Co4NiPt3 (Cm)

This crystal was derived from CoPt (Cmcm) by replacing 25% of the Pt by Pd in an ordered pattern, then replacing Pd by Ni.

The geometry is from PBEsol (VASP, 500 eV cutoff) under symmetry constraints. Single-point runs followed with r2SCAN (VASP). Values from the machine-learned potential MACE-MPA-0 follow a separate relaxation.

Computing times, on virtual CPUs of a shared Intel Xeon server
Method | k-points | One run
PBEsol (VASP) | 8×8×8 | not given
r2SCAN (VASP) | 8×8×8 | not given
MACE-MPA-0 | n/a | under 1 s on 1 CPU
PBEsol+DMFT (w2dynamics) | 8×8×8 | 11 min on 16 CPUs
One run is the wall time to compute the 8-atom cell from scratch, at fixed geometry with those k-points, plus any analysis of its bands, orbitals and charges, which differs between methods. DMFT's k-points and times are for primitive cells, which can have fewer atoms, and one run covers its bands and all the iterations of its loop.

The density of states is a broadened average over interpolated bands, and can be 20% or more from the value at the Fermi level itself. Bulk Co4NiPt3 was computed with parallel spins. At its relaxed geometry under PBEsol, one antiparallel start ends about 250 meV per magnetic atom higher, and no other order was tried.

The crystal is monoclinic, Cm (No. 8), with a = 5.200 Å, b = 7.961 Å, c = 4.982 Å, β = 105.9°. Its sites are Co 2a (0.671, 0, 0.130), 2a (0.143, 0, 0.122), 4b (0.091, 0.251, 0.869); Ni 2a (0.787, 0, 0.657); Pt 2a (0.287, 0, 0.662), 4b (0.465, 0.243, 0.345).

At 0 K, MACE-MPA-0 finds no imaginary vibration in a supercell of 64 atoms.

Property | PBEsol | MACE-MPA-0 | r2SCAN
Formation energy (eV/atom) | −0.020 | −0.035 | n/a
Spin moment per atom (μB) | 1.14 | n/a | 1.23
Volume per atom (Å³) | 12.40 | 12.98 | n/a
Bulk modulus (GPa) | n/a | 224 | n/a
Density of states at E_F (states/eV per atom) | 0.96 | n/a | 0.70

It has no band gap in PBEsol, and the states at the Fermi level are mainly Co d. The force field EAM has no result, as it relaxes the crystal to another structure. Dynamical mean-field theory (PBEsol+DMFT in w2dynamics; U = 7.3 eV and J = 0.88 eV on Co d; U = 8.5 eV and J = 0.93 eV on Ni d) describes the paramagnet at 600 K. Such results depend on U and J. The paramagnet is a metal whose quasiparticles are damped, so its mass enhancement is rough. It has a mass enhancement of 2.6 and unscreened d moments of up to 1.3 μB.